Crystal record: FePt3B4 (Pm)

This crystal was built from FeNi3B4 (Pm; itself made from NiB by substitution) by replacing Ni by Pt.

Method
Structure relaxed by PBEsol in a DFT program. Relaxed separately: the machine-learned potential PET-OMat-S.

Computing times, on virtual CPUs of a shared Intel Xeon (Granite Rapids) server
Method | k-points | One run
PBEsol | 11×13×8 | 2.1 min on 8 CPUs
PET-OMat-S | n/a | under 1 s on 1 CPU
One run is the wall time to compute the 8-atom cell from scratch, at fixed geometry with those k-points, plus any analysis of its bands, orbitals and charges, which differs between methods.

The density of states is a broadened average over interpolated bands, and can be 20% or more from the value at the Fermi level itself. Bulk FePt3B4 was computed with parallel spins. At its relaxed geometry under PBEsol, the lower of two antiparallel starts ends within 15 meV per magnetic atom, so the true order is left open.

Properties
Formation energy (eV/atom): PBEsol gives −0.061, PET-OMat-S gives −0.001
Spin moment per atom (μB): PBEsol gives 0.09
Volume per atom (Å³): PBEsol gives 9.90, PET-OMat-S gives 10.25
Bulk modulus (GPa): PET-OMat-S gives 242
Density of states at E_F (states/eV per atom): PBEsol gives 0.36

It has no band gap in PBEsol, and the states at the Fermi level are mainly Fe d and Pt d.

Stability
At 0 K, PET-OMat-S finds no imaginary vibration in a supercell of 32 atoms.

Structure
{"space_group": "Pm (No. 6)", "abc_angstrom": [4.124, 3.189, 6.182], "angles": [90, 103.14, 90], "sites": [["B", "1b", 0.6989, 0.5, 0.8085], ["B", "1a", 0.8222, 0, 0.7289], ["B", "1b", 0.1205, 0.5, 0.264], ["B", "1a", 0.3463, 0, 0.207], ["Fe", "1a", 0.8095, 0, 0.0708], ["Pt", "1b", 0.2601, 0.5, 0.9372], ["Pt", "1a", 0.2459, 0, 0.5733], ["Pt", "1b", 0.6966, 0.5, 0.4102]]}